Relaxed structures: CoCrS2Br2

In a sheet of CoCrS2Br2, every Br atom was replaced by Cl or I. Each began in the structure of CoCrS2Br2, and the atoms and the in-plane lattice relaxed within its symmetry.

A sheet of CoCrS2Cl2, spin-polarized, relaxed in PBEsol (GPAW):
6
Lattice="3.3197 0 0 0 4.5308 0 0 0 18.3744" pbc="T T F"
Cl 0 0 6.565
Co 1.66 0 8.091
S 1.66 2.265 8.535
S 0 0 9.545
Cr 0 2.265 10.157
Cl 1.66 2.265 11.805

A sheet of CoCrS2I2, spin-polarized, relaxed in PBEsol (GPAW):
6
Lattice="3.568 0 0 0 4.4971 0 0 0 18.6796" pbc="T T F"
I 0 0 6.432
Co 1.784 0 8.261
S 1.784 2.249 8.739
S 0 0 9.653
Cr 0 2.249 10.255
I 1.784 2.249 12.249

A sheet of CoCrS2I2, held on the lattice of CoCrS2Br2, spin-polarized, relaxed in PBEsol (GPAW):
6
Lattice="3.4151 0 0 0 4.5161 0 0 0 18.5062" pbc="T T F"
I 0 0 6.278
Co 1.708 0 8.185
S 1.708 2.258 8.611
S 0 0 9.618
Cr 0 2.258 10.177
I 1.708 2.258 12.247
